Relaxed structures: NaLaRu2O6

In NaLaRu2O6, every Na atom was replaced by Li or K. Each began in the structure of NaLaRu2O6, and the atoms and the lattice relaxed within its symmetry.

NaLaRu2O6 (Imm2), spin-polarized, relaxed in PBEsol (VASP) (doubtful):
{"group": "Imm2", "cell": {"a": 5.445, "b": 7.658, "c": 5.492}, "sites": [["La", "2a", 0, 0, 0.0118], ["Na", "2b", 0, 0.5, 0.9878], ["O", "2a", 0, 0, 0.5882], ["O", "2b", 0, 0.5, 0.4086], ["O", "8e", 0.2487, 0.2993, 0.7514], ["Ru", "4d", 0, 0.2515, 0.4991]]}

LiLaRu2O6 (Imm2), spin-polarized, relaxed in PBEsol (VASP) (doubtful):
{"group": "Imm2", "cell": {"a": 5.475, "b": 7.525, "c": 5.366}, "sites": [["La", "2a", 0, 0, 0.0165], ["Li", "2b", 0, 0.5, 0.956], ["O", "2a", 0, 0, 0.5925], ["O", "2b", 0, 0.5, 0.3726], ["O", "8e", 0.2376, 0.3095, 0.7651], ["Ru", "4d", 0, 0.2524, 0.5011]]}

KLaRu2O6 (Imm2), spin-polarized, relaxed in PBEsol (VASP):
{"group": "Imm2", "cell": {"a": 5.504, "b": 7.757, "c": 5.567}, "sites": [["K", "2b", 0, 0.5, 0], ["La", "2a", 0, 0, 0.0111], ["O", "2a", 0, 0, 0.581], ["O", "2b", 0, 0.5, 0.449], ["O", "8e", 0.2398, 0.2131, 0.2395], ["Ru", "4d", 0, 0.2507, 0.5004]]}
